Relaxed structures: C10H8

In C10H8, every H atom was replaced by F, Cl or Br. Each began in the structure of C10H8, and the atoms and the lattice relaxed within its symmetry.

C10H8 (P21/c), relaxed in r2SCAN+D3(BJ) (our DFT code):
{"group": "P2_1/c", "cell": {"a": 7.729, "b": 5.871, "c": 7.978, "beta": 114.33}, "sites": [["C", "4e", 0.0372, 0.6078, 0.4895], ["C", "4e", 0.0782, 0.2446, 0.6524], ["C", "4e", 0.2241, 0.6667, 0.6117], ["C", "4e", 0.2589, 0.1927, 0.2698], ["C", "4e", 0.3323, 0.5204, 0.7491], ["H", "4e", 0.021, 0.0813, 0.6675], ["H", "4e", 0.2794, 0.6694, 0.0952], ["H", "4e", 0.345, 0.1927, 0.8789], ["H", "4e", 0.4748, 0.5696, 0.8421]]}

C10H8 (P21/c), relaxed in PBEsol+D3(BJ) (SIESTA):
{"group": "P2_1/c", "cell": {"a": 7.602, "b": 5.753, "c": 7.837, "beta": 112.72}, "sites": [["C", "4e", 0.0386, 0.6113, 0.4886], ["C", "4e", 0.076, 0.236, 0.6564], ["C", "4e", 0.2281, 0.6726, 0.6114], ["C", "4e", 0.2598, 0.1986, 0.2759], ["C", "4e", 0.3363, 0.5215, 0.7529], ["H", "4e", 0.0158, 0.0642, 0.6731], ["H", "4e", 0.2864, 0.6554, 0.0923], ["H", "4e", 0.3457, 0.1811, 0.8899], ["H", "4e", 0.483, 0.5747, 0.8479]]}

C10F8 (P21/c), relaxed in PBEsol+D3(BJ) (SIESTA):
{"group": "P2_1/c", "cell": {"a": 8.778, "b": 6.006, "c": 8.362, "beta": 114.23}, "sites": [["C", "4e", 0.0285, 0.6088, 0.486], ["C", "4e", 0.087, 0.2498, 0.146], ["C", "4e", 0.1983, 0.6709, 0.589], ["C", "4e", 0.2504, 0.1816, 0.2501], ["C", "4e", 0.3065, 0.5319, 0.7213], ["F", "4e", 0.0384, 0.0478, 0.6763], ["F", "4e", 0.2589, 0.6339, 0.0605], ["F", "4e", 0.354, 0.185, 0.8771], ["F", "4e", 0.4628, 0.5973, 0.8205]]}

C10Cl8 (P21/c), relaxed in PBEsol+D3(BJ) (SIESTA):
{"group": "P2_1/c", "cell": {"a": 10.609, "b": 6.065, "c": 10.083, "beta": 116.24}, "sites": [["C", "4e", 0.0242, 0.1004, 0.0449], ["C", "4e", 0.0799, 0.7386, 0.4396], ["C", "4e", 0.1734, 0.1502, 0.1132], ["C", "4e", 0.2217, 0.6732, 0.4956], ["C", "4e", 0.2683, 0.0235, 0.0816], ["Cl", "4e", 0.0429, 0.508, 0.8549], ["Cl", "4e", 0.2504, 0.1445, 0.7425], ["Cl", "4e", 0.3407, 0.6671, 0.9657], ["Cl", "4e", 0.4415, 0.0974, 0.1497]]}

C10Br8 (P21/c), relaxed in PBEsol+D3(BJ) (SIESTA):
{"group": "P2_1/c", "cell": {"a": 9.312, "b": 9.359, "c": 8.057, "beta": 103.02}, "sites": [["Br", "4e", 0.0136, 0.1347, 0.6218], ["Br", "4e", 0.303, 0.7166, 0.4493], ["Br", "4e", 0.307, 0.249, 0.8906], ["Br", "4e", 0.468, 0.5304, 0.7761], ["C", "4e", 0.0344, 0.5662, 0.479], ["C", "4e", 0.0572, 0.168, 0.1313], ["C", "4e", 0.1905, 0.5867, 0.5468], ["C", "4e", 0.1982, 0.128, 0.2257], ["C", "4e", 0.2673, 0.002, 0.1788]]}
